Relaxed structures: Rb2KAu3Bi2

In Rb2KAu3Bi2 at 2 GPa, every Bi atom was replaced by As or Sb. Each began in the structure of Rb2KAu3Bi2, and the atoms and the lattice relaxed at 2 GPa within its symmetry.

Rb2KAu3Bi2 (R-3m), at 2 GPa, relaxed in HSE06 (our DFT code):
{"group": "R-3m", "cell": {"a": 6.319, "c": 21.938}, "sites": [["Au", "9d", 0, 0.5, 0.5], ["Bi", "6c", 0, 0, 0.2606], ["K", "3a", 0, 0, 0], ["Rb", "6c", 0, 0, 0.4204]]}

Rb2KAu3Bi2 (R-3m), at 2 GPa, relaxed in r2SCAN+D3(BJ)-ATM+SOC (our DFT code):
{"group": "R-3m", "cell": {"a": 6.164, "c": 21.809}, "sites": [["Au", "9d", 0, 0.5, 0.5], ["Bi", "6c", 0, 0, 0.2637], ["K", "3a", 0, 0, 0], ["Rb", "6c", 0, 0, 0.422]]}

Rb2KAu3Bi2 (R-3m), at 2 GPa, relaxed in LDA (SIESTA):
{"group": "R-3m", "cell": {"a": 6.01, "c": 21.613}, "sites": [["Au", "9d", 0, 0.5, 0.5], ["Bi", "6c", 0, 0, 0.2678], ["K", "3a", 0, 0, 0], ["Rb", "6c", 0, 0, 0.4229]]}

Rb2KAu3As2 (R-3m), at 2 GPa, relaxed in HSE06 (our DFT code):
{"group": "R-3m", "cell": {"a": 6.204, "c": 20.382}, "sites": [["As", "6c", 0, 0, 0.252], ["Au", "9d", 0, 0.5, 0.5], ["K", "3a", 0, 0, 0], ["Rb", "6c", 0, 0, 0.4133]]}

Rb2KAu3As2 (R-3m), at 2 GPa, relaxed in PBEsol (our DFT code):
{"group": "R-3m", "cell": {"a": 6.042, "c": 20.293}, "sites": [["As", "6c", 0, 0, 0.2546], ["Au", "9d", 0, 0.5, 0.5], ["K", "3a", 0, 0, 0], ["Rb", "6c", 0, 0, 0.4143]]}

Rb2KAu3As2 (R-3m), at 2 GPa, relaxed in r2SCAN (our DFT code):
{"group": "R-3m", "cell": {"a": 6.15, "c": 20.342}, "sites": [["As", "6c", 0, 0, 0.2533], ["Au", "9d", 0, 0.5, 0.5], ["K", "3a", 0, 0, 0], ["Rb", "6c", 0, 0, 0.4146]]}

Rb2KAu3As2 (R-3m), at 2 GPa, relaxed in r2SCAN-L (VASP):
{"group": "R-3m", "cell": {"a": 6.161, "c": 20.362}, "sites": [["As", "6c", 0, 0, 0.2548], ["Au", "9d", 0, 0.5, 0.5], ["K", "3a", 0, 0, 0], ["Rb", "6c", 0, 0, 0.4147]]}

Rb2KAu3Sb2 (R-3m), at 2 GPa, relaxed in HSE06 (our DFT code):
{"group": "R-3m", "cell": {"a": 6.306, "c": 21.57}, "sites": [["Au", "9d", 0, 0.5, 0.5], ["K", "3a", 0, 0, 0], ["Rb", "6c", 0, 0, 0.4181], ["Sb", "6c", 0, 0, 0.2568]]}

Rb2KAu3Sb2 (R-3m), at 2 GPa, relaxed in PBEsol (our DFT code):
{"group": "R-3m", "cell": {"a": 6.135, "c": 21.397}, "sites": [["Au", "9d", 0, 0.5, 0.5], ["K", "3a", 0, 0, 0], ["Rb", "6c", 0, 0, 0.4195], ["Sb", "6c", 0, 0, 0.2596]]}

Rb2KAu3Sb2 (R-3m), at 2 GPa, relaxed in r2SCAN (our DFT code):
{"group": "R-3m", "cell": {"a": 6.258, "c": 21.498}, "sites": [["Au", "9d", 0, 0.5, 0.5], ["K", "3a", 0, 0, 0], ["Rb", "6c", 0, 0, 0.4198], ["Sb", "6c", 0, 0, 0.2581]]}

Rb2KAu3Sb2 (R-3m), at 2 GPa, relaxed in r2SCAN+D3(BJ)-ATM+SOC (our DFT code):
{"group": "R-3m", "cell": {"a": 6.179, "c": 21.404}, "sites": [["Au", "9d", 0, 0.5, 0.5], ["K", "3a", 0, 0, 0], ["Rb", "6c", 0, 0, 0.4198], ["Sb", "6c", 0, 0, 0.2591]]}

Rb2KAu3Sb2 (R-3m), at 2 GPa, relaxed in r2SCAN-L (VASP):
{"group": "R-3m", "cell": {"a": 6.258, "c": 21.517}, "sites": [["Au", "9d", 0, 0.5, 0.5], ["K", "3a", 0, 0, 0], ["Rb", "6c", 0, 0, 0.4196], ["Sb", "6c", 0, 0, 0.2594]]}

Rb2KAu3Sb2 (R-3m), at 2 GPa, relaxed in LDA (SIESTA):
{"group": "R-3m", "cell": {"a": 6.006, "c": 21.236}, "sites": [["Au", "9d", 0, 0.5, 0.5], ["K", "3a", 0, 0, 0], ["Rb", "6c", 0, 0, 0.4206], ["Sb", "6c", 0, 0, 0.2636]]}
